Computed properties of RhGaBr6 (C2)

RhGaBr6 was derived from RhAlCl6 (C2) by replacing Cl by Br, then replacing Al by Ga.

Method
HSE06+D3: hybrid DFT (VASP), gave the structure
r2SCAN+D3(BJ): meta-GGA DFT (our DFT code), relaxed for itself
r2SCAN: meta-GGA DFT (GPAW), at the HSE06+D3 geometry

Computing times, on virtual CPUs of a shared AMD EPYC server
Method | k-points | One run
HSE06+D3 (VASP) | 2×2×2 | not given
r2SCAN+D3(BJ) (our DFT code) | 5×5×5 | 66 s on 1 CPU
r2SCAN (GPAW) | 5×5×5 | not given
LC-ωPBE (VASP) | 3×3×3 | not given
PBEsol+DMFT (w2dynamics) | 6×6×6 | not given
One run is the wall time to compute the 8-atom cell from scratch, at fixed geometry with those k-points, plus any analysis of its bands, orbitals and charges, which differs between methods. Semilocal runs correct the energies, forces and stresses of HSE06+D3 (VASP) for a coarse k-mesh, and a single run's time leaves them out. DMFT's k-points and times are for primitive cells, which can have fewer atoms, and one run covers its bands and all the iterations of its loop.

The formation energy's elemental references include the Br2 molecule. HSE06+D3 (VASP): In tests on layered crystals, this functional mostly had a layer's own lattice within 1%, but put the layers 2 to 3% too far apart. The HSE06+D3 k-mesh is coarse, which can put its gap about 0.1 eV off.

Structure
The crystal is monoclinic (C2). Its primitive cell in POSCAR format:
RhGaBr6
1.0
3.1898 -5.5216 0.0218
3.1898 5.5216 0.0218
-2.0684 0 6.3119
Ga Br Rh
1 6 1
Direct
0.0001 0.9999 0
0.0451 0.386 0.2256
0.614 0.9549 0.7744
0.2698 0.245 0.7759
0.755 0.7302 0.2241
0.4117 0.0962 0.2238
0.9038 0.5883 0.7762
0.6666 0.3334 0

Properties
Band gap (eV): HSE06+D3 gives 3.04, r2SCAN+D3(BJ) gives 1.84, r2SCAN gives 1.94
Formation energy (eV/atom): r2SCAN+D3(BJ) gives −0.947
Volume per atom (Å³): HSE06+D3 gives 27.85, r2SCAN+D3(BJ) gives 26.91
Highest TO phonon at Γ (cm⁻¹): HSE06+D3 gives 272, r2SCAN+D3(BJ) gives 264

In HSE06+D3 the gap is indirect; the valence edge is mainly Br p and Rh d; the conduction edge is mainly Rh d and Br p. LC-ωPBE typically makes a semiconductor's gap 4.5 eV too wide. The hybrid LC-ωPBE in the program VASP disagrees on the band gap, giving 8.22 eV. Dynamical mean-field theory (PBEsol+DMFT in w2dynamics; U = 4.5 eV and J = 0.67 eV on Rh d; a static U of 3 eV on Br p) describes the paramagnet at 600 K. Such results depend on U and J, and a gap is typically 0.6 eV off. The paramagnet is an insulator, whose states are 49% Rh d just below the gap and 47% just above. It has a gap of about 1.8 eV and no large unscreened d moment.

Stability
At 0 K, HSE06+D3 finds no imaginary vibration at the zone centre.